Relaxed structures: LiBr

In LiBr, one Li atom in 18 was replaced by Na, Cu or Ag. All runs used one cell of 36 atoms, in which the atoms and the lattice relaxed.

LiBr (P63mc), relaxed in LDA (VASP):
{"group": "P6_3mc", "cell": {"a": 4.06, "c": 6.498}, "sites": [["Br", "2b", "1/3", "2/3", 0.5029], ["Li", "2b", "1/3", "2/3", 0.1221]]}

Na substituting for Li in LiBr (P63mc), 1 in 18, relaxed in r2SCAN (VASP):
{"group": "R3m", "cell": {"a": 12.536, "c": 20.082}, "sites": [["Br", "3a", 0, 0, 0.2748], ["Br", "3a", 0, 0, 0.6101], ["Br", "3a", 0, 0, 0.9335], ["Br", "9b", 0.0915, 0.5457, 0.7811], ["Br", "9b", 0.1097, 0.5549, 0.4421], ["Br", "9b", 0.1105, 0.2211, 0.4433], ["Br", "18c", 0.0018, 0.3345, 0.6109], ["Li", "3a", 0, 0, 0.4024], ["Li", "3a", 0, 0, 0.7374], ["Li", "9b", 0.1076, 0.5538, 0.9063], ["Li", "9b", 0.1085, 0.5543, 0.5685], ["Li", "9b", 0.1107, 0.5554, 0.2366], ["Li", "18c", 0.0002, 0.3368, 0.0702], ["Na", "3a", 0, 0, 0.0719]]}

Na substituting for Li in LiBr (P63mc), 1 in 18, relaxed in PBEsol (GPAW):
{"group": "R3m", "cell": {"a": 12.569, "c": 20.039}, "sites": [["Br", "3a", 0, 0, 0.2749], ["Br", "3a", 0, 0, 0.6105], ["Br", "3a", 0, 0, 0.9322], ["Br", "9b", 0.0914, 0.5457, 0.7815], ["Br", "9b", 0.1094, 0.5547, 0.441], ["Br", "9b", 0.1104, 0.2208, 0.4435], ["Br", "18c", 0.0023, 0.3351, 0.6107], ["Li", "3a", 0, 0, 0.4027], ["Li", "3a", 0, 0, 0.738], ["Li", "9b", 0.1074, 0.5537, 0.9071], ["Li", "9b", 0.1087, 0.5543, 0.5674], ["Li", "9b", 0.1109, 0.2218, 0.5707], ["Li", "18c", 0.0009, 0.3369, 0.0704], ["Na", "3a", 0, 0, 0.0717]]}

Cu substituting for Li in LiBr (P63mc), 1 in 18, relaxed in r2SCAN (VASP):
{"group": "R3m", "cell": {"a": 12.409, "c": 19.991}, "sites": [["Br", "3a", 0, 0, 0.278], ["Br", "3a", 0, 0, 0.6098], ["Br", "3a", 0, 0, 0.9453], ["Br", "9b", 0.1083, 0.2166, 0.1095], ["Br", "9b", 0.1102, 0.5551, 0.1103], ["Br", "9b", 0.1109, 0.2218, 0.7776], ["Br", "18c", 0.0002, 0.3329, 0.277], ["Cu", "3a", 0, 0, 0.0683], ["Li", "3a", 0, 0, 0.4042], ["Li", "3a", 0, 0, 0.736], ["Li", "9b", 0.11, 0.555, 0.2368], ["Li", "9b", 0.1102, 0.2205, 0.2362], ["Li", "9b", 0.111, 0.5555, 0.571], ["Li", "18c", 0.0018, 0.3347, 0.7369]]}

Cu substituting for Li in LiBr (P63mc), 1 in 18, relaxed in PBEsol (GPAW):
{"group": "R3m", "cell": {"a": 12.432, "c": 19.953}, "sites": [["Br", "3a", 0, 0, 0.2796], ["Br", "3a", 0, 0, 0.6117], ["Br", "3a", 0, 0, 0.9433], ["Br", "9b", 0.1074, 0.2147, 0.4423], ["Br", "9b", 0.11, 0.555, 0.4434], ["Br", "9b", 0.1108, 0.2216, 0.1111], ["Br", "18c", 0.0002, 0.3342, 0.2767], ["Cu", "3a", 0, 0, 0.4021], ["Li", "3a", 0, 0, 0.07], ["Li", "3a", 0, 0, 0.7382], ["Li", "9b", 0.11, 0.22, 0.5697], ["Li", "9b", 0.1108, 0.5554, 0.5701], ["Li", "9b", 0.1111, 0.2221, 0.2381], ["Li", "18c", 0.0021, 0.3347, 0.0702]]}

Ag substituting for Li in LiBr (P63mc), 1 in 18, relaxed in r2SCAN (VASP) (doubtful):
{"group": "R3m", "cell": {"a": 12.474, "c": 20.128}, "sites": [["Ag", "3a", 0, 0, 0.0701], ["Br", "3a", 0, 0, 0.2763], ["Br", "3a", 0, 0, 0.6107], ["Br", "3a", 0, 0, 0.9361], ["Br", "9b", 0.098, 0.549, 0.7808], ["Br", "9b", 0.1103, 0.5551, 0.443], ["Br", "9b", 0.1109, 0.2217, 0.4433], ["Br", "18c", 0.0016, 0.3339, 0.6109], ["Li", "3a", 0, 0, 0.4021], ["Li", "3a", 0, 0, 0.7373], ["Li", "9b", 0.1085, 0.5543, 0.5688], ["Li", "9b", 0.1091, 0.5546, 0.9062], ["Li", "9b", 0.1106, 0.2212, 0.5692], ["Li", "18c", 0.0015, 0.3336, 0.403]]}

Ag substituting for Li in LiBr (P63mc), 1 in 18, relaxed in PBEsol (GPAW):
{"group": "R3m", "cell": {"a": 12.504, "c": 20.044}, "sites": [["Ag", "3a", 0, 0, 0.4028], ["Br", "3a", 0, 0, 0.2701], ["Br", "3a", 0, 0, 0.6107], ["Br", "3a", 0, 0, 0.9435], ["Br", "9b", 0.1015, 0.5507, 0.1128], ["Br", "9b", 0.1108, 0.5554, 0.7761], ["Br", "9b", 0.1111, 0.5555, 0.4435], ["Br", "18c", 0.0007, 0.3337, 0.9437], ["Li", "3a", 0, 0, 0.0705], ["Li", "3a", 0, 0, 0.7375], ["Li", "9b", 0.1088, 0.5544, 0.9025], ["Li", "9b", 0.1107, 0.5554, 0.239], ["Li", "9b", 0.1111, 0.2221, 0.9036], ["Li", "18c", 0.0015, 0.3339, 0.7367]]}

Ag substituting for Li in LiBr (P63mc), 1 in 18, relaxed in LDA (VASP):
{"group": "R3m", "cell": {"a": 12.204, "c": 19.602}, "sites": [["Ag", "3a", 0, 0, 0.4027], ["Br", "3a", 0, 0, 0.2696], ["Br", "3a", 0, 0, 0.6111], ["Br", "3a", 0, 0, 0.9432], ["Br", "9b", 0.1004, 0.5502, 0.1136], ["Br", "9b", 0.1108, 0.5554, 0.4434], ["Br", "9b", 0.1108, 0.5554, 0.7759], ["Br", "18c", 0.0012, 0.3341, 0.9438], ["Li", "3a", 0, 0, 0.07], ["Li", "3a", 0, 0, 0.7377], ["Li", "9b", 0.1087, 0.5544, 0.9021], ["Li", "9b", 0.1105, 0.5553, 0.2397], ["Li", "9b", 0.111, 0.5555, 0.5698], ["Li", "18c", 0.0012, 0.3339, 0.7366]]}
